Relaxed structures: InAl2P3

Films of InAl2P3 with (100) faces were cut to different thicknesses. Each has the bulk's composition, and bare surfaces. Indices refer to the conventional cell of the ordered crystal (Cmc21). The in-plane lattice was held at the bulk's, and all atoms relaxed.

The (100) surface of InAl2P3 (Cmc21), 6.0 Å film, relaxed in PBE (Quantum ESPRESSO):
12
Lattice="6.5415 0 0 0 6.9017 0 0 0 17.2275" pbc="T T F"
P 0.966 2.24 6.336
P 4.237 4.662 6.336
Al 3.146 2.72 6.968
Al 6.417 4.181 6.968
In 0.184 1.241 8.614
P 4.1 1.291 8.614
P 0.829 5.611 8.614
In 3.455 5.661 8.614
Al 3.146 2.72 10.26
Al 6.417 4.181 10.26
P 0.966 2.24 10.892
P 4.237 4.662 10.892

The (100) surface of InAl2P3 (Cmc21), 12.0 Å film, relaxed in PBE (Quantum ESPRESSO):
24
Lattice="6.5415 0 0 0 6.9017 0 0 0 23.203" pbc="T T F"
P 0.929 2.27 6.333
P 4.199 4.631 6.333
Al 3.089 2.729 7.03
Al 6.36 4.173 7.03
In 0.103 1.207 8.528
In 3.374 5.695 8.528
P 4.055 1.282 8.617
P 0.785 5.62 8.617
Al 3.366 2.316 10.663
P 0.965 2.36 10.699
P 4.236 4.542 10.699
Al 0.095 4.585 10.663
Al 0.095 1.134 12.54
P 4.236 1.091 12.504
P 0.965 5.811 12.504
Al 3.366 5.767 12.54
P 0.785 2.169 14.586
P 4.055 4.733 14.586
In 3.374 2.244 14.675
In 0.103 4.658 14.675
Al 6.36 0.722 16.173
Al 3.089 6.18 16.173
P 4.199 1.181 16.87
P 0.929 5.721 16.87

The (100) surface of InAl2P3 (Cmc21), 17.9 Å film, relaxed in PBE (Quantum ESPRESSO):
36
Lattice="6.5415 0 0 0 6.9017 0 0 0 29.1786" pbc="T T F"
P 0.911 2.269 6.335
P 4.182 4.633 6.335
Al 3.073 2.728 7.027
Al 6.343 4.173 7.027
In 0.088 1.21 8.534
In 3.359 5.692 8.534
P 4.039 1.281 8.612
P 0.769 5.621 8.612
Al 3.347 2.319 10.653
P 0.947 2.359 10.709
P 4.218 4.542 10.709
Al 0.076 4.583 10.653
P 4.225 1.08 12.482
P 0.954 5.822 12.482
Al 0.078 1.135 12.558
Al 3.349 5.767 12.558
P 0.768 2.164 14.589
In 3.337 2.263 14.589
In 0.066 4.638 14.589
P 4.039 4.737 14.589
Al 0.078 1.135 16.621
Al 3.349 5.767 16.621
P 4.225 1.08 16.696
P 0.954 5.822 16.696
Al 3.347 2.319 18.526
P 0.947 2.359 18.47
P 4.218 4.542 18.47
Al 0.076 4.583 18.526
In 0.088 1.21 20.644
P 4.039 1.281 20.567
P 0.769 5.621 20.567
In 3.359 5.692 20.644
Al 3.073 2.728 22.151
Al 6.343 4.173 22.151
P 0.911 2.269 22.844
P 4.182 4.633 22.844
